Relaxed structures: BaCaCu8P4

In BaCaCu8P4, every P atom was replaced by As or Sb. Each began in the structure of BaCaCu8P4, and the atoms and the lattice relaxed within its symmetry.

BaCaCu8As4 (C2/m), relaxed in PBEsol (VASP):
{"group": "C2/m", "cell": {"a": 8.074, "b": 8.149, "c": 7.444, "beta": 105.86}, "sites": [["As", "8j", 0.1969, 0.2523, 0.785], ["Ba", "2b", 0, 0.5, 0], ["Ca", "2a", 0, 0, 0], ["Cu", "4i", 0.1466, 0, 0.6155], ["Cu", "4i", 0.1577, 0.5, 0.6016], ["Cu", "8j", 0.099, 0.2444, 0.3971]]}

BaCaCu8Sb4 (C2/m), relaxed in PBEsol (VASP):
{"group": "C2/m", "cell": {"a": 8.578, "b": 8.454, "c": 7.886, "beta": 108.56}, "sites": [["Ba", "2b", 0, 0.5, 0], ["Ca", "2a", 0, 0, 0], ["Cu", "4i", 0.125, 0, 0.6354], ["Cu", "4i", 0.1617, 0.5, 0.5322], ["Cu", "8j", 0.1032, 0.2171, 0.411], ["Sb", "8j", 0.1983, 0.2723, 0.7771]]}

BaCaCu8As4 (C2/m), held on the lattice of BaCaCu8P4, relaxed in r2SCAN (VASP):
{"group": "C2/m", "cell": {"a": 7.863, "b": 7.992, "c": 7.547, "beta": 105.03}, "sites": [["As", "8j", 0.1962, 0.251, 0.785], ["Ba", "2b", 0, 0.5, 0], ["Ca", "2a", 0, 0, 0], ["Cu", "4i", 0.1481, 0, 0.6125], ["Cu", "4i", 0.1557, 0.5, 0.6052], ["Cu", "8j", 0.0995, 0.247, 0.398]]}

BaCaCu8As4 (C2/m), held on the lattice of BaCaCu8P4, relaxed in PBEsol (VASP):
{"group": "C2/m", "cell": {"a": 7.839, "b": 7.945, "c": 7.351, "beta": 105.48}, "sites": [["As", "8j", 0.199, 0.2515, 0.7946], ["Ba", "2b", 0, 0.5, 0], ["Ca", "2a", 0, 0, 0], ["Cu", "4i", 0.1486, 0, 0.6151], ["Cu", "4i", 0.1565, 0.5, 0.6059], ["Cu", "8j", 0.0983, 0.2464, 0.3935]]}
